Crystal record: CaPbHfNbO6 (P4/nmm)

CaPbHfNbO6 was derived from Ba2HfNbO6 (Fm-3m) by replacing 50% of the Ba by Pb in an ordered pattern, then rearranging the Pb and Ba atoms into a pattern of space group P4/nmm, then replacing Ba by Ca.

How was it computed?
r2SCAN: meta-GGA DFT (VASP), gave the structure
MACE-MPA-0: machine-learned potential, relaxed for itself

Computing times, on virtual CPUs of a shared Intel Xeon server
Method | k-points | One run
r2SCAN (VASP) | 6×6×4 | not given
MACE-MPA-0 | n/a | under 1 s on 1 CPU
PBEsol+DMFT (w2dynamics) | 6×6×4 | 16 min on 8 CPUs
One run is the wall time to compute the 20-atom cell from scratch, at fixed geometry with those k-points, plus any analysis of its bands, orbitals and charges, which differs between methods. DMFT's k-points and times are for primitive cells, which can have fewer atoms, and one run covers its bands and all the iterations of its loop.

A machine-learned potential finds that this structure, once disturbed, distorts and gains at least 50 meV per atom. The density of states is a broadened average over interpolated bands, and can be 20% or more from the value at the Fermi level itself.

Where are the atoms?
The crystal is tetragonal (P4/nmm). Its primitive cell in extended XYZ format, in Å:
20
Lattice="-4.0541 0 4.0541 -4.0541 0 -4.0541 0 -8.1431 0" pbc="T T T"
O -2.003 -3.956 0
O -6.057 -0.115 0
O -6.105 -3.956 0
O -2.051 -0.115 0
O 0 -6.054 0
O -4.054 -2.037 0
O 0 -2.035 0
O -4.054 -6.16 0
O -4.054 -3.956 2.051
O -4.054 -0.115 -2.003
O -4.054 -3.956 -2.051
O -4.054 -0.115 2.003
Nb 0 -4 0
Nb -4.054 -0.072 0
Pb -2.027 -6.107 -2.027
Pb -2.027 -6.107 2.027
Ca -2.027 -2.036 2.027
Ca -2.027 -2.036 -2.027
Hf 0 -0.002 0
Hf -4.054 -4.07 0

What does the calculation predict?
Method | Formation energy (eV/atom) | Volume per atom (Å³) | Density of states within 0.4 eV of E_F (states/eV per atom)
r2SCAN | −2.884 | 13.38 | 0.36
MACE-MPA-0 | −2.737 | 13.78 | n/a

It has no band gap in r2SCAN. Dynamical mean-field theory (PBEsol+DMFT in w2dynamics; U = 3.1 eV and J = 0.48 eV on Nb d; a static U of 8 eV on O p) describes the paramagnet at 600 K. Such results depend on U and J, and some true Mott insulators stay metals. The paramagnet is a Fermi liquid. It has a mass enhancement of 1.3 and no large unscreened d moment.

What is known of its stability?
At 0 K, MACE-MPA-0 finds it unstable, with imaginary vibration at the zone centre (down to 169i cm⁻¹).